Crystal record: Cd7S4Se3 (Imm2)

The starting structure is that of CdS (F-43m), with 3/7 of the S replaced by Se in one ordered arrangement.

How was it computed?
Our DFT code relaxed the cell in HSE06, with our DFT code's soft PAW datasets, plane waves to 420 eV, Gaussian smearing of 0.02 eV, and energies, forces and stresses corrected to twice the k-points along each axis by r2SCAN's change. A copy was also relaxed with r2SCAN (our DFT code).

Computing times, on virtual CPUs of a shared Intel Xeon server
Method | k-points | One run
HSE06 (our DFT code) | 3×3×3 | 3.8 min on 2 CPUs
r2SCAN (our DFT code) | 6×6×6 | 2.1 min on 4 CPUs
r2SCAN+D4 (our DFT code) | 6×6×6 | 1.9 min on 4 CPUs
One run is the wall time to compute the 14-atom cell from scratch, at fixed geometry with those k-points, plus any analysis of its bands, orbitals and charges, which differs between methods. Semilocal runs correct the energies, forces and stresses of HSE06 (our DFT code) for a coarse k-mesh, and a single run's time leaves them out.

The formation energy's elemental references include the S8 molecule. The HSE06 k-mesh is coarse, which can put its gap about 0.1 eV off.

Where are the atoms?
The crystal is orthorhombic (Imm2). Its primitive cell in POSCAR format:
Cd7S4Se3
1.0
-4.2386 0 0
0 0 -5.9951
2.1193 -14.8387 -2.9976
S Se Cd
4 3 7
Direct
0.2145 0.5358 0.429
0.7855 0.9649 0.571
0.9285 0.82 0.8569
0.0715 0.6769 0.1431
0.6447 0.1065 0.2894
0.3553 0.3959 0.7106
0.5 0.2499 0
0.1427 0.8447 0.2854
0.7175 0.2931 0.435
0.2825 0.7281 0.565
0.8573 0.1301 0.7146
0.4277 0.581 0.8554
0 0.9868 0
0.5723 0.4364 0.1446

What is known of its stability?
At 0 K, HSE06 finds no imaginary vibration at the zone centre.

What does the calculation predict?
Property | Method and value
Band gap (eV) | HSE06 gives 1.76, r2SCAN gives 1.26
Formation energy (eV/atom) | HSE06 gives −0.773, r2SCAN gives −0.794
Volume per atom (Å³) | HSE06 gives 26.93, r2SCAN gives 26.81

In HSE06 the gap is direct. PBEsol in our DFT code disagrees on the band gap, giving 0.72 eV. SOGGA typically makes a semiconductor's gap 1.2 eV too narrow. SOGGA in the program VASP disagrees on the band gap, giving 0.75 eV. The hybrid DD-RSH-CAM+SOC in our DFT code has no result, as it needs a permittivity, and no sound one was reached.